Relaxed structures: Fe5Ni6Ga

In Fe5Ni6Ga, a fraction x of the Ni atoms was replaced by Ir. Every composition used one cell of 12 atoms with 6 of these sites, and the atoms and the lattice relaxed.

Fe5Ni6Ga (C2/m), spin-polarized, relaxed in PBEsol:
{"group": "C2/m", "cell": {"a": 12.19, "b": 4.979, "c": 4.312, "beta": 90.26}, "sites": [["Fe", "2a", 0, 0, 0], ["Fe", "4i", 0.167, 0, 0.3336], ["Fe", "4i", 0.1703, 0.5, 0.3401], ["Ga", "2b", 0, 0.5, 0], ["Ni", "4h", 0, 0.2465, 0.5], ["Ni", "8j", 0.1678, 0.2482, 0.8341]]}

Fe5Ni4Ir2Ga (P1), spin-polarized, relaxed in r2SCAN (doubtful):
12
Lattice="6.2966 -2.6944 0.3828 6.3072 2.7204 0.3896 0.2192 0.0057 4.302" pbc="T T T"
Fe 0.098 -0.021 0.116
Ga 6.392 0.032 0.5
Ni 4.273 -1.35 0.789
Ir 4.28 1.362 0.821
Fe 2.194 -0.041 1.587
Fe 8.542 0.06 1.986
Ir 6.377 -1.345 2.654
Ni 6.374 1.382 2.704
Fe 4.205 0 2.978
Fe 10.521 0.044 3.361
Ni 8.57 -1.337 4.132
Ni 8.592 1.386 4.13

Fe5Ni3Ir3Ga (C2), spin-polarized, relaxed in r2SCAN (doubtful):
{"group": "C2", "cell": {"a": 12.888, "b": 5.466, "c": 4.349, "beta": 97.45}, "sites": [["Fe", "2a", 0, 0.9985, 0], ["Fe", "4c", 0.1671, 0.0004, 0.666], ["Fe", "4c", 0.1687, 0.5004, 0.6645], ["Ga", "2a", 0, 0.4991, 0], ["Ir", "2b", 0, 0.7522, 0.5], ["Ir", "4c", 0.1667, 0.2493, 0.1648], ["Ni", "2b", 0, 0.2481, 0.5], ["Ni", "4c", 0.1666, 0.751, 0.1638]]}
